Crystal record: W3Mo4 (Fmm2)

The starting structure is that of Mo (Im-3m), with 3/7 of the Mo replaced by W in one ordered arrangement.

PBE: plane-wave DFT (VASP), gave the structure
PET-OMat-S: machine-learned potential, relaxed for itself
LAK: meta-GGA DFT (VASP), at the PBE geometry

Computing times, on virtual CPUs of a shared server
Method | k-points | One run
PBE (VASP) | 14×14×14 | 4.3 min on 8 CPUs
LAK (VASP) | 14×14×14 | 5.3 min on 12 CPUs
PET-OMat-S | n/a | under 1 s on 1 CPU
One run is the wall time to compute the 7-atom cell from scratch, at fixed geometry with those k-points, plus any analysis of its bands, orbitals and charges, which differs between methods.

The density of states is a broadened average over interpolated bands, and can be 20% or more from the value at the Fermi level itself.

The crystal is orthorhombic (Fmm2). Its primitive cell in JSON:
{"lattice_angstrom": [[1.5863, 2.2447, 0.0], [-1.5863, 2.2447, 0.0], [1.5863, 0.0, 15.6984]], "species": ["Mo", "Mo", "Mo", "Mo", "W", "W", "W"], "fractional": [[0.0, 0.0, 0.9999], [0.4291, 0.5709, 0.1419], [0.714, 0.286, 0.5719], [0.5711, 0.4289, 0.8577], [0.8575, 0.1425, 0.285], [0.2857, 0.7143, 0.4287], [0.1426, 0.8574, 0.7149]]}

At 0 K, PET-OMat-S finds no imaginary vibration at the zone centre.

Property | Method and value
Formation energy (eV/atom) | PBE gives 0.002, PET-OMat-S gives −0.004
Bulk modulus (GPa) | PET-OMat-S gives 267
Density of states within 0.4 eV of E_F (states/eV per atom) | PBE gives 0.59, LAK gives 0.49